Crystal record: MgHfGe2 (Amm2)

MgHfGe2 was modelled from MgZrGe2 (Amm2; itself made from ScSi by substitution) by replacing Zr by Hf.

How was it computed?
PBEsol: plane-wave DFT (Quantum ESPRESSO), gave the structure
PET-MAD-S 1.6: machine-learned potential, relaxed for itself

Computing times, on virtual CPUs of a shared server
Method | k-points | One run
PBEsol (Quantum ESPRESSO) | 10×10×10 | 1.9 min on 4 CPUs
TPSS (VASP) | 10×10×10 | not given
PET-MAD-S 1.6 | n/a | under 1 s on 1 CPU
One run is the wall time to compute the 4-atom cell from scratch, at fixed geometry with those k-points, plus any analysis of its bands, orbitals and charges, which differs between methods.

A machine-learned potential finds that this structure, once disturbed, distorts and gains at least 49 meV per atom. The density of states is a broadened average over interpolated bands, and can be 20% or more from the value at the Fermi level itself. The Fermi velocity is from interpolated bands, which at times puts it 10 to 20% too low.

Where are the atoms?
{"space_group": "Amm2 (No. 38)", "abc_angstrom": [3.791, 3.887, 9.966], "angles": [90, 90, 90], "sites": [["Mg", "2b", 0.5, 0, 0.1378], ["Ge", "2a", 0, 0, 0.5918], ["Ge", "2b", 0.5, 0, 0.4005], ["Hf", "2a", 0, 0, 0.8699]]}

What does the calculation predict?
Property | PBEsol | PET-MAD-S 1.6
Formation energy (eV/atom) | −0.345 | −0.349
Volume per atom (Å³) | 18.36 | 18.62
Bulk modulus (GPa) | n/a | 96
Density of states at E_F (states/eV per atom) | 0.41 | n/a
Mean Fermi velocity (10⁵ m/s) | 5.7 | n/a

It has no band gap in PBEsol, and the states at the Fermi level are mainly Hf d and Ge p.

What is known of its stability?
At 0 K, PET-MAD-S 1.6 finds no imaginary vibration in a supercell of 64 atoms.